K2ZnCdSTe2 (Cm)

K2ZnCdSTe2 was modelled from K2Cd2STe2 (C2/m) by replacing 50% of the Cd by Zn in an ordered pattern.

How was it computed?
Our DFT code relaxed the cell in r2SCAN, with our DFT code's soft PAW datasets, plane waves to 500 eV, Gaussian smearing of 0.02 eV. That geometry also served for G0W0@r2SCAN (VASP).

Computing times, on virtual CPUs of a shared AMD EPYC server
Method | k-points | One run
r2SCAN (our DFT code) | 6×6×6 | 2.4 min on 1 CPU
r2SCAN+D4 (our DFT code) | 6×6×6 | 67 s on 1 CPU
TASK (GPAW) | 6×6×6 | not given
HSE06 (our DFT code) | 4×4×4 | 79 s on 2 CPUs
N12-SX (VASP) | 4×4×4 | not given
G0W0@r2SCAN (VASP) | 3×3×3 | not given
evGW@r2SCAN (VASP) | 2×2×2 | not given
One run is the wall time to compute the 7-atom cell from scratch, at fixed geometry with those k-points, plus any analysis of its bands, orbitals and charges, which differs between methods.

The G0W0@r2SCAN gap is rough, as its basis and k-mesh aren't fully converged. Spin-orbit coupling is left out of the properties listed below, though the crystal holds Te. The formation energy's elemental references include the S8 molecule.

Where are the atoms?
{"space_group": "Cm (No. 8)", "abc_angstrom": [14.303, 4.438, 8.237], "angles": [90, 121.95, 90], "sites": [["S", "2a", 0.9915, 0, 0.9948], ["K", "2a", 0.552, 0, 0.3054], ["K", "2a", 0.4394, 0, 0.6908], ["Zn", "2a", 0.8146, 0, 0.9279], ["Cd", "2a", 0.1851, 0, 0.0742], ["Te", "2a", 0.8209, 0, 0.2741], ["Te", "2a", 0.1966, 0, 0.7329]]}

What is known of its stability?
At 0 K, r2SCAN finds no imaginary vibration at the zone centre. Its r2SCAN energy of mixing from K2Cd2STe2 and K2Zn2STe2 in the C2/m structure is +7 meV/atom.

What does the calculation predict?
Property | r2SCAN | G0W0@r2SCAN
Band gap (eV) | 2.02 | 2.95
Formation energy (eV/atom) | −0.978 | n/a
Volume per atom (Å³) | 31.69 | n/a
Mean static permittivity | 11.1 | n/a

In r2SCAN the valence edge is mainly Te p and S p; the conduction edge is mainly Zn s and Cd s. evGW@r2SCAN tends to overestimate gaps. The self-consistent evGW@r2SCAN in the program VASP gives a band gap of 3.25 eV.